Relaxed structures: Hf2Zn2Ga

Films of Hf2Zn2Ga with (110) faces were cut to different thicknesses. Each has the bulk's composition, and bare surfaces. Indices refer to the conventional cell of the ordered crystal (Cmmm). The in-plane lattice was held at the bulk's, and all atoms relaxed.

Hf2Zn2Ga (Cmmm), relaxed in PBEsol:
{"group": "Cmmm", "cell": {"a": 4.185, "b": 13.059, "c": 3.055}, "sites": [["Ga", "2c", 0, 0.5, 0.5], ["Hf", "4i", 0, 0.1154, 0], ["Zn", "4j", 0, 0.2999, 0.5]]}

Hf2Zn2Ga (Cmmm), relaxed in r2SCAN+SOC:
{"group": "Cmmm", "cell": {"a": 4.195, "b": 13.103, "c": 3.093}, "sites": [["Ga", "2c", 0, 0.5, 0.5], ["Hf", "4i", 0, 0.1165, 0], ["Zn", "4j", 0, 0.3, 0.5]]}

The (110) surface of Hf2Zn2Ga (Cmmm), 4.0 Å film, relaxed in r2SCAN:
5
Lattice="3.0938 0 0 0 6.8824 0 0 0 16.0653" pbc="T T F"
Zn 1.547 3.213 6.465
Hf 0 5.416 7.333
Ga 1.547 0.641 8.033
Hf 0 2.749 8.732
Zn 1.547 4.951 9.6

The (110) surface of Hf2Zn2Ga (Cmmm), 4.0 Å film, relaxed in PBEsol:
5
Lattice="3.055 0 0 0 6.8567 0 0 0 16.0653" pbc="T T F"
Zn 1.528 3.135 6.451
Hf 0 5.361 7.35
Ga 1.528 0.639 8.033
Hf 0 2.773 8.715
Zn 1.528 4.999 9.614

The (110) surface of Hf2Zn2Ga (Cmmm), 4.0 Å film, relaxed in r2SCAN+SOC:
5
Lattice="3.0931 0 0 0 6.8789 0 0 0 16.0653" pbc="T T F"
Zn 1.547 3.213 6.472
Hf 0 5.413 7.328
Ga 1.547 0.641 8.033
Hf 0 2.747 8.737
Zn 1.547 4.948 9.593

The (110) surface of Hf2Zn2Ga (Cmmm), 8.0 Å film, relaxed in r2SCAN:
10
Lattice="3.0938 0 0 0 6.8824 0 0 0 20.0508" pbc="T T F"
Hf 0 5.565 6.701
Zn 1.547 3.194 6.934
Ga 1.547 0.69 8.073
Zn 1.547 5.045 8.873
Hf 0 2.729 9.465
Hf 0 6.718 10.586
Zn 1.547 4.402 11.178
Ga 1.547 1.874 11.978
Zn 1.547 6.253 13.117
Hf 0 3.881 13.35

The (110) surface of Hf2Zn2Ga (Cmmm), 8.0 Å film, relaxed in PBEsol:
10
Lattice="3.055 0 0 0 6.8567 0 0 0 20.0508" pbc="T T F"
Hf 0 5.534 6.701
Zn 1.528 3.158 6.951
Ga 1.528 0.679 8.08
Zn 1.528 5.018 8.871
Hf 0 2.712 9.481
Hf 0 6.699 10.569
Zn 1.528 4.393 11.179
Ga 1.528 1.875 11.97
Zn 1.528 6.254 13.1
Hf 0 3.877 13.349

The (110) surface of Hf2Zn2Ga (Cmmm), 8.0 Å film, relaxed in r2SCAN+SOC:
10
Lattice="3.0931 0 0 0 6.8789 0 0 0 20.0508" pbc="T T F"
Hf 0 5.568 6.706
Zn 1.547 3.2 6.937
Ga 1.547 0.693 8.075
Zn 1.547 5.045 8.875
Hf 0 2.729 9.463
Hf 0 6.713 10.588
Zn 1.547 4.397 11.176
Ga 1.547 1.87 11.976
Zn 1.547 6.241 13.113
Hf 0 3.874 13.345

The (110) surface of Hf2Zn2Ga (Cmmm), 12.0 Å film, relaxed in r2SCAN:
15
Lattice="3.0938 0 0 0 6.8824 0 0 0 24.0363" pbc="T T F"
Hf 0 5.57 6.703
Zn 1.547 3.204 6.933
Ga 1.547 0.709 8.027
Zn 1.547 5.034 8.877
Hf 0 2.745 9.46
Hf 0 6.735 10.482
Zn 1.547 4.411 11.224
Ga 1.547 1.923 12.018
Zn 1.547 6.317 12.812
Hf 0 3.994 13.554
Hf 0 1.102 14.576
Zn 1.547 5.695 15.159
Ga 1.547 3.137 16.009
Zn 1.547 0.642 17.103
Hf 0 5.159 17.334

The (110) surface of Hf2Zn2Ga (Cmmm), 12.0 Å film, relaxed in PBEsol:
15
Lattice="3.055 0 0 0 6.8567 0 0 0 24.0363" pbc="T T F"
Hf 0 5.523 6.716
Zn 1.528 3.156 6.957
Ga 1.528 0.699 8.023
Zn 1.528 5.006 8.889
Hf 0 2.725 9.481
Hf 0 6.72 10.478
Zn 1.528 4.395 11.232
Ga 1.528 1.916 12.018
Zn 1.528 6.293 12.805
Hf 0 3.968 13.559
Hf 0 1.107 14.555
Zn 1.528 5.683 15.148
Ga 1.528 3.133 16.013
Zn 1.528 0.675 17.079
Hf 0 5.166 17.32

The (110) surface of Hf2Zn2Ga (Cmmm), 12.0 Å film, relaxed in r2SCAN+SOC:
15
Lattice="3.0931 0 0 0 6.8789 0 0 0 24.0363" pbc="T T F"
Hf 0 5.569 6.708
Zn 1.547 3.208 6.938
Ga 1.547 0.712 8.029
Zn 1.547 5.033 8.88
Hf 0 2.745 9.462
Hf 0 6.731 10.483
Zn 1.547 4.408 11.225
Ga 1.547 1.922 12.018
Zn 1.547 6.315 12.811
Hf 0 3.992 13.553
Hf 0 1.099 14.575
Zn 1.547 5.69 15.157
Ga 1.547 3.133 16.007
Zn 1.547 0.637 17.099
Hf 0 5.154 17.329
